Computed properties of In3AlN2Sb2 (Pmm2)

This crystal was derived from Ga3AlAs2Sb2 (Pmm2; itself made from GaSb by substitution) by replacing As by N, then replacing Ga by In.

Method
The geometry is from PBEsol (VASP, 520 eV cutoff) under symmetry constraints. Values from the machine-learned potential PET-OMAD-S follow a separate relaxation.

Computing times, on virtual CPUs of a shared server
Method | k-points | One run
PBEsol (VASP) | 10×12×4 | 4.8 min on 2 CPUs
PET-OMAD-S | n/a | under 1 s on 1 CPU
One run is the wall time to compute the 8-atom cell from scratch, at fixed geometry with those k-points, plus any analysis of its bands, orbitals and charges, which differs between methods.

A machine-learned potential finds that this structure, once disturbed, distorts and gains at least 14 meV per atom. The density of states is a broadened average over interpolated bands, and can be 20% or more from the value at the Fermi level itself. A review of the runs doubts the density of states from PBEsol (VASP), as the k-mesh, or the interpolation on it, may be too coarse.

Structure
The crystal is orthorhombic (Pmm2). Its primitive cell in POSCAR format:
In3AlN2Sb2
1.0
4.2888 0 0
0 3.2996 0
0 0 12.3897
Al In N Sb
1 3 2 2
Direct
0 0 0.9609
0.5 0.5 0.2973
0 0 0.468
0.5 0.5 0.8208
0 0.5 0.3581
0 0.5 0.8863
0.5 0 0.0934
0.5 0 0.6151

Properties
Formation energy (eV/atom): PBEsol gives 0.046, PET-OMAD-S gives 0.050
Volume per atom (Å³): PBEsol gives 21.92, PET-OMAD-S gives 21.93
Bulk modulus (GPa): PET-OMAD-S gives 65
Density of states at E_F (states/eV per atom): PBEsol gives 0.34

It has no band gap in PBEsol.

Stability
At 0 K, PET-OMAD-S finds it unstable, with imaginary vibration in a supercell of 64 atoms (down to 167i cm⁻¹). In PBEsol it is unstable against its elements.